Relaxed structures: SiO2

Hydrostatic pressure was applied to SiO2. The atoms and the lattice relaxed at each pressure.

SiO2 (P42/mnm), at 2.5 GPa, relaxed in PBEsol (VASP):
{"group": "P4_2/mnm", "cell": {"a": 4.18, "c": 2.679}, "sites": [["O", "4f", 0.1945, 0.8055, 0.5], ["Si", "2a", 0, 0, 0]]}

SiO2 (P42/mnm), at 2.5 GPa, relaxed in PBE (ABINIT):
{"group": "P4_2/mnm", "cell": {"a": 4.213, "c": 2.685}, "sites": [["O", "4f", 0.1935, 0.8065, 0.5], ["Si", "2a", 0, 0, 0]]}

SiO2 (P42/mnm), at 5 GPa, relaxed in PBEsol (VASP):
{"group": "P4_2/mnm", "cell": {"a": 4.166, "c": 2.674}, "sites": [["O", "4f", 0.1948, 0.8052, 0.5], ["Si", "2a", 0, 0, 0]]}

SiO2 (P42/mnm), at 5 GPa, relaxed in PBE (ABINIT):
{"group": "P4_2/mnm", "cell": {"a": 4.198, "c": 2.681}, "sites": [["O", "4f", 0.1939, 0.8061, 0.5], ["Si", "2a", 0, 0, 0]]}

SiO2 (P42/mnm), at 7.5 GPa, relaxed in PBEsol (VASP):
{"group": "P4_2/mnm", "cell": {"a": 4.154, "c": 2.67}, "sites": [["O", "4f", 0.195, 0.805, 0.5], ["Si", "2a", 0, 0, 0]]}

SiO2 (P42/mnm), at 7.5 GPa, relaxed in PBE (ABINIT):
{"group": "P4_2/mnm", "cell": {"a": 4.184, "c": 2.676}, "sites": [["O", "4f", 0.1943, 0.8057, 0.5], ["Si", "2a", 0, 0, 0]]}
